Triclinic Ta4IrRhNi16 from first principles

This crystal was derived from V2RhNi8 (C2/m) by replacing V by Ta, then replacing 50% of the Rh by Ir in an ordered pattern.

How was it computed?
Structure relaxed by r2SCAN in our DFT code. Relaxed separately: the hybrid HSE06 (our DFT code) and PBEsol (our DFT code).

Computing times, on virtual CPUs of a shared AMD EPYC server
Method | k-points | One run
r2SCAN (our DFT code) | 5×6×5 | 3.4 min on 2 CPUs
r2SCAN (VASP) | 5×6×5 | not given
PBEsol (our DFT code) | 5×6×5 | 2.9 min on 2 CPUs
r2SCAN (our DFT code, second run) | 5×6×5 | 89 s on 4 CPUs
HSE06 (our DFT code) | 5×6×5 | 2.3 min on 16 CPUs
One run is the wall time to compute the 22-atom cell from scratch, at fixed geometry with those k-points, plus any analysis of its bands, orbitals and charges, which differs between methods.

The properties listed below are for a state with no moment on Ni. HSE06 tends to make a metal's bands too wide and its moments too large, so a GGA is often nearer to measurement. The density of states is a broadened average over interpolated bands, and can be 20% or more from the value at the Fermi level itself. A review of the runs doubts the density of states, as the average over energy may be far from the value at the Fermi level itself, and can even change the other way.

Where are the atoms?
data_Ta4IrRhNi16
_symmetry_space_group_name_H-M 'P-1'
_symmetry_Int_Tables_number 2
_cell_length_a 6.732
_cell_length_b 6.732
_cell_length_c 6.843
_cell_angle_alpha 70.08
_cell_angle_beta 86.88
_cell_angle_gamma 65.28
loop_
_atom_site_label
_atom_site_fract_x
_atom_site_fract_y
_atom_site_fract_z
Ta1 0.2267 0.5852 0.2789
Ta2 0.7245 0.0873 0.2787
Ni1 0.1872 0.2746 0.8257
Ni2 0.3134 0.2252 0.1768
Ni3 0.643 0.462 0.3613
Ni4 0.1422 0.9619 0.3612
Ni5 0.0454 0.317 0.456
Ni6 0.4556 0.1826 0.5452
Ni7 0.9141 0.3649 0.0984
Ni8 0.414 0.8651 0.0981
Ir1 0 0 0
Rh1 0.5 0.5 0

What does the calculation predict?
Formation energy (eV/atom): r2SCAN gives −0.229, HSE06 gives −0.174, PBEsol gives −0.274
Volume per atom (Å³): r2SCAN gives 11.97, HSE06 gives 11.95, PBEsol gives 11.87
Bulk modulus (GPa): PBEsol gives 245
Density of states within 0.4 eV of E_F (states/eV per atom): r2SCAN gives 0.98, HSE06 gives 0.58, PBEsol gives 1.02
Shear modulus (GPa): PBEsol gives 95

It has no band gap in r2SCAN, and the states at the Fermi level are mainly Ni d. It has none in HSE06 either.

What is known of its stability?
At 0 K, PBEsol finds no imaginary vibration at the zone centre.